Relaxed structures: TiAl2

In TiAl2, one Al atom in 16 (next to 6 Al and 6 Ti) was replaced by Zn or Pb. All runs used one cell of 24 atoms, in which the atoms and the lattice relaxed.

Zn substituting for Al (next to 6 Al and 6 Ti) in TiAl2 (I41/amd), 1 in 16, relaxed in PBE (VASP):
24
Lattice="-3.9672 3.9668 0 -3.9671 -3.9667 0 1.9836 1.9834 12.1167" pbc="T T T"
Ti -3.967 0 1.884
Ti 0 0 1.883
Al -1.984 -1.983 2.081
Al -1.984 1.983 2.091
Al -5.95 0.001 3.964
Al -1.984 -0.001 3.964
Ti -3.967 -1.984 4.169
Ti -3.967 1.984 4.169
Al -1.984 -1.983 6.066
Al -3.967 0 6.071
Al 0 0 6.066
Al -1.984 1.983 6.065
Ti -3.967 1.997 7.961
Ti 0 1.97 7.961
Al -2.005 0 8.175
Al -1.963 3.967 8.175
Zn -3.967 0 10.04
Al 0 0 10.033
Ti -1.984 -1.983 10.214
Ti -1.984 1.983 10.214
Al -1.983 0 12.1
Al -3.967 1.966 12.095
Al 0 2.001 12.095
Al -1.984 3.967 12.1

Pb substituting for Al (next to 6 Al and 6 Ti) in TiAl2 (I41/amd), 1 in 16, relaxed in PBE (VASP):
24
Lattice="-4.0069 3.9961 0 -4.0071 -3.9963 0 2.0036 1.9981 12.2794" pbc="T T T"
Al -3.961 -1.998 0.08
Al -6.011 0.043 0.093
Al -2.003 -0.044 0.093
Al -4.053 1.998 0.08
Ti -4.007 0 1.942
Ti 0 0 1.942
Al -2.003 1.998 2.14
Al -2.004 -1.998 2.17
Al -6.009 -0.005 4.012
Al -2.005 0.005 4.012
Ti -4.007 -1.994 4.219
Ti -4.007 1.994 4.219
Al -2.004 -1.998 6.097
Al -4.007 0 6.12
Al 0 0 6.082
Al -2.003 1.998 6.096
Ti -4.007 2.019 7.973
Ti 0 1.978 7.973
Al -1.929 0 8.166
Al -2.078 3.996 8.166
Pb -4.007 0 10.111
Al 0 0 10.144
Ti -2.004 -1.998 10.432
Ti -2.003 1.998 10.431
